Relaxed structures: SnSSe

In SnSSe, one Se atom in 8 was replaced by As, I or Bi. All runs used one cell of 24 atoms, in which the atoms and the lattice relaxed.

SnSSe (P-3m1), relaxed in PBE+D3(BJ) (Quantum ESPRESSO):
{"group": "P-3m1", "cell": {"a": 3.757, "c": 11.78}, "sites": [["S", "2d", "1/3", "2/3", 0.3847], ["Se", "2d", "1/3", "2/3", 0.8757], ["Sn", "2c", 0, 0, 0.2613]]}

As substituting for Se in SnSSe (P-3m1), 1 in 8, spin-polarized, relaxed in PBE+D3(BJ) (Quantum ESPRESSO) (doubtful):
{"group": "P3m1", "cell": {"a": 7.472, "c": 11.84}, "sites": [["As", "1a", 0, 0, 0.8866], ["S", "1a", 0, 0, 0.3831], ["S", "1c", "2/3", "1/3", 0.6201], ["S", "3d", 0.1689, 0.3378, 0.613], ["S", "3d", 0.5007, 0.0014, 0.3834], ["Se", "1c", "2/3", "1/3", 0.1224], ["Se", "3d", 0.0017, 0.5008, 0.8784], ["Se", "3d", 0.1669, 0.3339, 0.1227], ["Sn", "1b", "1/3", "2/3", 0.2613], ["Sn", "1b", "1/3", "2/3", 0.7393], ["Sn", "3d", 0.3274, 0.1637, 0.7387], ["Sn", "3d", 0.3334, 0.1667, 0.2596]]}

I substituting for Se in SnSSe (P-3m1), 1 in 8, relaxed in PBE+D3(BJ) (Quantum ESPRESSO):
{"group": "P3m1", "cell": {"a": 7.548, "c": 12.066}, "sites": [["I", "1a", 0, 0, 0.8965], ["S", "1a", 0, 0, 0.3839], ["S", "1c", "2/3", "1/3", 0.6042], ["S", "3d", 0.1651, 0.3302, 0.6153], ["S", "3d", 0.5004, 0.0008, 0.3857], ["Se", "1c", "2/3", "1/3", 0.1299], ["Se", "3d", 0.1691, 0.3382, 0.1315], ["Se", "3d", 0.5022, 0.0044, 0.8686], ["Sn", "1b", "1/3", "2/3", 0.2681], ["Sn", "1b", "1/3", "2/3", 0.7384], ["Sn", "3d", 0.3334, 0.1667, 0.2638], ["Sn", "3d", 0.3456, 0.1728, 0.7281]]}

Bi substituting for Se in SnSSe (P-3m1), 1 in 8, relaxed in PBE+D3(BJ) (Quantum ESPRESSO) (doubtful):
{"group": "P3m1", "cell": {"a": 7.489, "c": 11.855}, "sites": [["Bi", "1a", 0, 0, 0.934], ["S", "1a", 0, 0, 0.3775], ["S", "1c", "2/3", "1/3", 0.6163], ["S", "3d", 0.1704, 0.3408, 0.6107], ["S", "3d", 0.5053, 0.0105, 0.3836], ["Se", "1c", "2/3", "1/3", 0.1178], ["Se", "3d", 0.0013, 0.5007, 0.8777], ["Se", "3d", 0.1716, 0.3432, 0.119], ["Sn", "1b", "1/3", "2/3", 0.2748], ["Sn", "1b", "1/3", "2/3", 0.7401], ["Sn", "3d", 0.3307, 0.1653, 0.7338], ["Sn", "3d", 0.3339, 0.1669, 0.255]]}
